Relaxed structures: VNbO4

Biaxial strain was applied to VNbO4 in the (001) plane. Positive strain is tensile. Indices refer to the conventional cell of the ordered crystal (Cmmm). On the tetragonal axes of the simpler crystal in which Nb and V aren't told apart, (001) is of the type {001}. The atoms and the rest of the lattice relaxed, so that the only stress is the imposed one.

VNbO4 (Cmmm), -0.5% biaxial strain in the (001) plane, spin-polarized, relaxed in PBEsol (GPAW):
{"group": "Cmmm", "cell": {"a": 6.538, "b": 6.629, "c": 2.975}, "sites": [["Nb", "2a", 0, 0, 0], ["O", "4g", 0.1973, 0.5, 0], ["O", "4j", 0, 0.2011, 0.5], ["V", "2c", 0, 0.5, 0.5]]}

VNbO4 (Cmmm), -0.5% biaxial strain in the (001) plane, spin-polarized, relaxed in PBE (SIESTA):
{"group": "Cmmm", "cell": {"a": 6.589, "b": 6.693, "c": 3.021}, "sites": [["Nb", "2a", 0, 0, 0], ["O", "4g", 0.1962, 0.5, 0], ["O", "4j", 0, 0.1999, 0.5], ["V", "2c", 0, 0.5, 0.5]]}

VNbO4 (Cmmm), +0.5% biaxial strain in the (001) plane, spin-polarized, relaxed in PBEsol (GPAW):
{"group": "Cmmm", "cell": {"a": 6.604, "b": 6.696, "c": 2.949}, "sites": [["Nb", "2a", 0, 0, 0], ["O", "4g", 0.1979, 0.5, 0], ["O", "4j", 0, 0.2018, 0.5], ["V", "2c", 0, 0.5, 0.5]]}

VNbO4 (Cmmm), +0.5% biaxial strain in the (001) plane, spin-polarized, relaxed in PBE (SIESTA):
{"group": "Cmmm", "cell": {"a": 6.656, "b": 6.761, "c": 2.994}, "sites": [["Nb", "2a", 0, 0, 0], ["O", "4g", 0.1969, 0.5, 0], ["O", "4j", 0, 0.2004, 0.5], ["V", "2c", 0, 0.5, 0.5]]}

VNbO4 (Cmmm), +1% biaxial strain in the (001) plane, spin-polarized, relaxed in PBEsol (GPAW):
{"group": "Cmmm", "cell": {"a": 6.637, "b": 6.729, "c": 2.937}, "sites": [["Nb", "2a", 0, 0, 0], ["O", "4g", 0.1982, 0.5, 0], ["O", "4j", 0, 0.202, 0.5], ["V", "2c", 0, 0.5, 0.5]]}

VNbO4 (Cmmm), +1% biaxial strain in the (001) plane, spin-polarized, relaxed in PBE (SIESTA):
{"group": "Cmmm", "cell": {"a": 6.689, "b": 6.794, "c": 2.981}, "sites": [["Nb", "2a", 0, 0, 0], ["O", "4g", 0.1971, 0.5, 0], ["O", "4j", 0, 0.2005, 0.5], ["V", "2c", 0, 0.5, 0.5]]}

VNbO4 (Cmmm), +1% biaxial strain in the (001) plane, other dimensions held, spin-polarized, relaxed in PBEsol (GPAW):
{"group": "Cmmm", "cell": {"a": 6.637, "b": 6.729, "c": 2.962}, "sites": [["Nb", "2a", 0, 0, 0], ["O", "4g", 0.1979, 0.5, 0], ["O", "4j", 0, 0.2005, 0.5], ["V", "2c", 0, 0.5, 0.5]]}

VNbO4 (Cmmm), +1% biaxial strain in the (001) plane, other dimensions held, spin-polarized, relaxed in PBE (SIESTA):
{"group": "Cmmm", "cell": {"a": 6.689, "b": 6.794, "c": 3.007}, "sites": [["Nb", "2a", 0, 0, 0], ["O", "4g", 0.1969, 0.5, 0], ["O", "4j", 0, 0.199, 0.5], ["V", "2c", 0, 0.5, 0.5]]}
